Computed properties of Pd2PSb2I (P21)

This crystal was built from Pd2PSb2Br (P21; itself made from PdSbSe by substitution) by replacing Br by I.

How was it computed?
We optimised the atoms and lattice with plane-wave r2SCAN in VASP, keeping the symmetry. For comparison we relaxed it with PBEsol (VASP) and the machine-learned potential PET-OMat-S.

Computing times, on virtual CPUs of a shared Intel Xeon server
Method | k-points | One run
r2SCAN (VASP) | 6×6×6 | not given
r2SCAN (GPAW) | 6×6×6 | 18 min on 8 CPUs
PBEsol (VASP) | 6×6×6 | not given
LAK (VASP) | 6×6×6 | not given
PET-OMat-S | n/a | under 1 s on 1 CPU
One run is the wall time to compute the 12-atom cell from scratch, at fixed geometry with those k-points, plus any analysis of its bands, orbitals and charges, which differs between methods.

The formation energy's elemental references include the I2 molecule and orthorhombic P. The density of states is a broadened average over interpolated bands, and can be 20% or more from the value at the Fermi level itself.

What does the calculation predict?
Property | r2SCAN | PBEsol | PET-OMat-S
Formation energy (eV/atom) | −0.222 | −0.282 | −0.218
Volume per atom (Å³) | 22.49 | 21.62 | 22.80
Bulk modulus (GPa) | n/a | n/a | 78
Density of states within 0.4 eV of E_F (states/eV per atom) | 0.38 | 0.40 | n/a

It has no band gap in r2SCAN. Local-orbital vdW-DF in the program SIESTA disagrees on the volume per atom, giving 24.77 Å³.

What is known of its stability?
At 0 K, PET-OMat-S finds no imaginary vibration at the zone centre.

Where are the atoms?
The crystal is monoclinic (P21). Its primitive cell in fractional coordinates:
a, b, c = 6.542, 6.443, 6.435 Å; α, β, γ = 90°, 95.85°, 90°
P 0.1297 0.6341 0.5967
P 0.8703 0.1341 0.4033
I 0.3827 0.3628 0.1099
I 0.6173 0.8628 0.8901
Pd 0.7743 0.251 0.0247
Pd 0.2313 0.2683 0.5003
Pd 0.2257 0.751 0.9753
Pd 0.7687 0.7683 0.4997
Sb 0.9209 0.6082 0.1765
Sb 0.3534 0.8756 0.3854
Sb 0.0791 0.1082 0.8235
Sb 0.6466 0.3756 0.6146